Relaxed structures: SnGeSe2

One point defect at a time was put into SnGeSe2: Ge vacancy; Ge-on-Sn antisite. The perfect cell has 32 atoms. Its lattice was held, and the atoms relaxed.

A neutral Ge vacancy in SnGeSe2 (Pmc21), 32-atom cell, relaxed in rVV10:
31
Lattice="0 -9.1179 0 8.1758 -4.5589 0 0 4.5589 11.5535" pbc="T T T"
Ge 4.058 -9.556 1.511
Se 6.007 -7.815 1.511
Ge 4.118 -4.997 1.511
Se 2.169 -3.256 1.511
Ge 0 -0.527 1.544
Se 1.988 -7.922 1.629
Se 6.188 -3.363 1.629
Se 0 -5.384 3.701
Se 4.105 -5.411 4.11
Se 0 -0.933 4.098
Se 4.071 -0.852 4.11
Sn 6.134 -7.426 4.226
Sn 2.042 -2.867 4.226
Sn 1.954 -7.181 4.469
Sn 6.222 -2.622 4.469
Ge 0 -4.07 7.23
Ge 4.101 -4.091 7.266
Ge 0 0.46 7.303
Ge 4.075 0.468 7.266
Se 2.039 -5.788 7.381
Se 6.136 -5.815 7.399
Se 2.04 -1.256 7.399
Se 6.137 -1.229 7.381
Se 0 -3.69 9.808
Se 4.072 -3.693 9.845
Se 4.104 0.866 9.845
Se 0 0.85 9.878
Sn 6.147 -6.331 10.274
Sn 2.029 -1.772 10.274
Sn 6.126 -1.826 10.287
Sn 2.05 2.733 10.287

A neutral Ge-on-Sn antisite in SnGeSe2 (Pmc21), 32-atom cell, relaxed in rVV10:
32
Lattice="0 -9.1179 0 8.1758 -4.5589 0 0 4.5589 11.5535" pbc="T T T"
Ge 4.083 -9.699 1.465
Ge 0.01 -5.08 1.467
Ge 4.078 -5.08 1.467
Ge 0.005 -0.581 1.465
Se 2.044 -7.988 1.611
Se 6.129 -7.964 1.617
Se 2.044 -3.36 1.604
Se 6.135 -3.405 1.617
Se 0.006 -5.543 4.022
Se 4.081 -5.543 4.022
Se 8.172 -5.544 4.026
Se 4.091 -0.985 4.026
Sn 2.044 -7.456 4.422
Sn 6.126 -7.441 4.437
Sn 2.044 -2.89 4.43
Sn 6.138 -2.882 4.437
Ge 0.019 0.546 7.245
Ge 4.069 0.546 7.245
Ge 8.16 -8.562 7.29
Ge 4.104 -4.003 7.29
Se 2.044 -5.722 7.417
Se 6.158 -5.706 7.417
Se 2.044 -1.17 7.414
Se 6.106 -1.147 7.417
Se 8.166 -8.159 9.837
Se 4.098 -3.6 9.837
Se 0.086 1.064 9.795
Se 4.002 1.064 9.795
Ge 2.044 -6.291 9.992
Sn 6.117 -6.237 10.237
Sn 6.147 -1.678 10.237
Sn 2.044 -1.711 10.255
